Relaxed structures: ScN

Films of ScN with (001) faces were cut to different thicknesses. Each has the bulk's composition, and bare surfaces. The in-plane lattice was held at the bulk's, and all atoms relaxed.

The (001) surface of ScN (Fm-3m), 9.0 Å film, relaxed in PBE (Quantum ESPRESSO):
8
Lattice="3.1893 0 0 0 3.1893 0 0 0 19.7772" pbc="T T F"
N 0 0 6.556
Sc 1.595 1.595 6.569
N 1.595 1.595 8.749
Sc 0 0 8.757
N 0 0 11.028
Sc 1.595 1.595 11.02
Sc 0 0 13.208
N 1.595 1.595 13.221
